Relaxed structures: Sr2Pt2GaAl

One point defect at a time was put into Sr2Pt2GaAl: Ga vacancy; Al interstitial. The perfect cell has 24 atoms. Its lattice was held, and the atoms relaxed.

Sr2Pt2GaAl (C2/c), relaxed in PBEsol:
{"group": "C2/c", "cell": {"a": 8.762, "b": 14.23, "c": 6.173, "beta": 134.79}, "sites": [["Al", "4e", 0, 0.2503, 0.75], ["Ga", "4e", 0, 0.2497, 0.25], ["Pt", "8f", 0.25, 0.3418, 0.2442], ["Sr", "8f", 0.2499, 0.4225, 0.7466]]}

A neutral Ga vacancy in Sr2Pt2GaAl (C2/c), 24-atom cell, relaxed in PBEsol:
23
Lattice="3.0866 -7.1149 3.1094 -3.0866 -7.1149 -3.1094 6.1731 0 -6.2188" pbc="T T T"
Ga 3.092 -7.114 -7.734
Pt 4.75 -8.436 -6.28
Pt 1.424 -5.794 -6.281
Sr 4.648 -11.793 -6.202
Sr 4.5 -4.731 -6.098
Al -0.012 -7.115 -4.661
Al 6.185 -7.115 -4.667
Sr 4.509 -9.437 -3.216
Sr 1.674 -4.731 -3.23
Sr 1.525 -11.793 -3.126
Pt 7.69 -8.434 -3.102
Pt -1.521 -5.81 -3.105
Pt 1.424 -8.436 -3.048
Pt 4.749 -5.794 -3.047
Sr 4.751 -2.322 -3.003
Al 6.173 -7.177 -1.555
Ga 3.081 -7.114 -1.595
Al 0 -7.049 -1.555
Sr 1.576 -9.602 0.006
Pt 4.656 -8.434 -0.007
Pt 1.521 -5.81 -0.004
Sr 1.51 -2.487 -0.006
Ga 3.087 -7.114 1.555

A neutral Ga vacancy in Sr2Pt2GaAl (C2/c), 24-atom cell, relaxed in r2SCAN:
23
Lattice="3.1222 -7.1124 3.1509 -3.1222 -7.1124 -3.1509 6.2445 0 -6.3019" pbc="T T T"
Ga 3.131 -7.112 -7.839
Pt 4.817 -8.403 -6.368
Pt 1.428 -5.822 -6.37
Sr 4.706 -11.794 -6.285
Sr 4.542 -4.738 -6.167
Al -0.024 -7.113 -4.722
Al 6.268 -7.113 -4.73
Sr 4.551 -9.417 -3.27
Sr 1.703 -4.738 -3.286
Sr 1.538 -11.794 -3.168
Pt 1.427 -8.403 -3.085
Pt 7.778 -8.402 -3.14
Pt -1.538 -5.838 -3.146
Pt 4.817 -5.822 -3.083
Sr 4.816 -2.305 -3.032
Al 6.244 -7.184 -1.575
Ga 3.114 -7.112 -1.614
Al 0 -7.033 -1.575
Sr 1.6 -9.599 0.008
Pt 4.711 -8.402 -0.011
Pt 1.538 -5.838 -0.005
Sr 1.522 -2.487 -0.008
Ga 3.122 -7.111 1.575

A neutral Al interstitial in Sr2Pt2GaAl (C2/c), 24-atom cell, relaxed in PBEsol:
25
Lattice="3.0866 -7.1149 3.1094 -3.0866 -7.1149 -3.1094 6.1731 0 -6.2188" pbc="T T T"
Ga 3.087 -6.979 -7.773
Sr 4.655 -11.757 -6.22
Pt 4.673 -8.379 -6.221
Pt 1.476 -5.741 -6.166
Sr 4.605 -4.642 -6.217
Al 0 -7.204 -4.664
Ga 3.057 -7.068 -4.659
Al 6.173 -7.107 -4.664
Sr 4.658 -9.501 -3.161
Pt -1.476 -5.741 -3.162
Sr 4.774 -2.337 -3.223
Pt 1.496 -8.451 -3.121
Pt 7.673 -8.379 -3.107
Pt 4.698 -5.81 -3.131
Sr 1.952 -4.55 -2.732
Al 3.087 -11.621 -1.555
Ga 3.087 -7.235 -1.555
Al -0.001 -7.062 -1.605
Al 6.174 -7.062 -1.504
Sr 4.221 -4.55 -0.378
Pt 4.677 -8.451 0.012
Pt 1.475 -5.81 0.021
Sr 1.515 -9.501 0.051
Sr 1.399 -2.337 0.113
Ga 3.116 -7.068 1.55

A neutral Al interstitial in Sr2Pt2GaAl (C2/c), 24-atom cell, relaxed in r2SCAN:
25
Lattice="3.1222 -7.1124 3.1509 -3.1222 -7.1124 -3.1509 6.2445 0 -6.3019" pbc="T T T"
Ga 3.122 -6.978 -7.877
Sr 4.719 -11.754 -6.293
Pt 4.743 -8.358 -6.294
Sr 4.648 -4.642 -6.311
Pt 1.493 -5.807 -6.245
Al 0 -7.285 -4.726
Ga 3.115 -7.059 -4.712
Al 6.244 -7.097 -4.726
Sr 4.854 -2.324 -3.291
Sr 4.684 -9.509 -3.17
Pt 1.528 -8.394 -3.15
Pt 7.746 -8.358 -3.159
Pt -1.493 -5.807 -3.208
Pt 4.755 -5.8 -3.172
Sr 1.973 -4.477 -2.767
Al 3.122 -11.78 -1.575
Ga 3.122 -7.187 -1.575
Al 0.008 -7.051 -1.61
Al 6.236 -7.051 -1.541
Sr 4.272 -4.477 -0.384
Sr 1.561 -9.509 0.019
Pt 4.717 -8.394 -0.001
Pt 1.49 -5.8 0.021
Sr 1.39 -2.324 0.14
Ga 3.13 -7.059 1.561
